Relaxed structures: CrSnO2

In CrSnO2, one Sn atom in 8 was replaced by Sb, Pb or Bi. All runs used one cell of 32 atoms, in which the atoms and the lattice relaxed.

Sb substituting for Sn in CrSnO2 (P63/mmc), 1 in 8, spin-polarized, relaxed in r2SCAN:
{"group": "P-6m2", "cell": {"a": 6.129, "c": 13.092}, "sites": [["Cr", "2h", "1/3", "2/3", 0.25], ["Cr", "6n", 0.334, 0.167, 0.2497], ["O", "2g", 0, 0, 0.1732], ["O", "2i", "2/3", "1/3", 0.3242], ["O", "6n", 0.0001, 0.5, 0.1754], ["O", "6n", 0.1662, 0.3323, 0.324], ["Sb", "1a", 0, 0, 0], ["Sn", "1f", "2/3", "1/3", 0.5], ["Sn", "3j", 0, 0.5, 0], ["Sn", "3k", 0.1665, 0.3331, 0.5]]}

Sb substituting for Sn in CrSnO2 (P63/mmc), 1 in 8, spin-polarized, relaxed in PBEsol:
{"group": "P-6m2", "cell": {"a": 6.108, "c": 13.031}, "sites": [["Cr", "2h", "1/3", "2/3", 0.2501], ["Cr", "6n", 0.334, 0.167, 0.2498], ["O", "2g", 0, 0, 0.1743], ["O", "2i", "2/3", "1/3", 0.3231], ["O", "6n", 0.0002, 0.5001, 0.1765], ["O", "6n", 0.1661, 0.3323, 0.323], ["Sb", "1a", 0, 0, 0], ["Sn", "1f", "2/3", "1/3", 0.5], ["Sn", "3j", 0, 0.5, 0], ["Sn", "3k", 0.1666, 0.3331, 0.5]]}

Pb substituting for Sn in CrSnO2 (P63/mmc), 1 in 8, spin-polarized, relaxed in r2SCAN:
{"group": "P-6m2", "cell": {"a": 6.13, "c": 13.151}, "sites": [["Cr", "2h", "1/3", "2/3", 0.2509], ["Cr", "6n", 0.3333, 0.1666, 0.2521], ["O", "2g", 0, 0, 0.182], ["O", "2i", "2/3", "1/3", 0.3265], ["O", "6n", 0.1676, 0.3352, 0.3267], ["O", "6n", 0.5002, 0.0003, 0.1768], ["Pb", "1a", 0, 0, 0], ["Sn", "1f", "2/3", "1/3", 0.5], ["Sn", "3j", 0.5001, 0.0002, 0], ["Sn", "3k", 0.1669, 0.3338, 0.5]]}

Pb substituting for Sn in CrSnO2 (P63/mmc), 1 in 8, spin-polarized, relaxed in PBEsol:
{"group": "P-6m2", "cell": {"a": 6.11, "c": 13.09}, "sites": [["Cr", "2h", "1/3", "2/3", 0.2507], ["Cr", "6n", 0.3333, 0.1666, 0.2519], ["O", "2g", 0, 0, 0.1824], ["O", "2i", "2/3", "1/3", 0.325], ["O", "6n", 0.1675, 0.3351, 0.3251], ["O", "6n", 0.5002, 0.0004, 0.1777], ["Pb", "1a", 0, 0, 0], ["Sn", "1f", "2/3", "1/3", 0.5], ["Sn", "3j", 0.5001, 0.0003, 0], ["Sn", "3k", 0.1669, 0.3337, 0.5]]}

Bi substituting for Sn in CrSnO2 (P63/mmc), 1 in 8, spin-polarized, relaxed in r2SCAN:
{"group": "P-6m2", "cell": {"a": 6.142, "c": 13.135}, "sites": [["Bi", "1a", 0, 0, 0], ["Cr", "2h", "1/3", "2/3", 0.2504], ["Cr", "6n", 0.3341, 0.1671, 0.2511], ["O", "2g", 0, 0, 0.1782], ["O", "2i", "2/3", "1/3", 0.325], ["O", "6n", 0.1669, 0.3338, 0.325], ["O", "6n", 0.5001, 0.0003, 0.1763], ["Sn", "1f", "2/3", "1/3", 0.5], ["Sn", "3j", 0.5001, 0.0001, 0], ["Sn", "3k", 0.1667, 0.3334, 0.5]]}

Bi substituting for Sn in CrSnO2 (P63/mmc), 1 in 8, spin-polarized, relaxed in PBEsol:
{"group": "P-6m2", "cell": {"a": 6.122, "c": 13.07}, "sites": [["Bi", "1a", 0, 0, 0], ["Cr", "2h", "1/3", "2/3", 0.2505], ["Cr", "6n", 0.3341, 0.1671, 0.2512], ["O", "2g", 0, 0, 0.1792], ["O", "2i", "2/3", "1/3", 0.3239], ["O", "6n", 0.1669, 0.3337, 0.3239], ["O", "6n", 0.5001, 0.0003, 0.1774], ["Sn", "1f", "2/3", "1/3", 0.5], ["Sn", "3j", 0.5001, 0.0001, 0], ["Sn", "3k", 0.1667, 0.3334, 0.5]]}
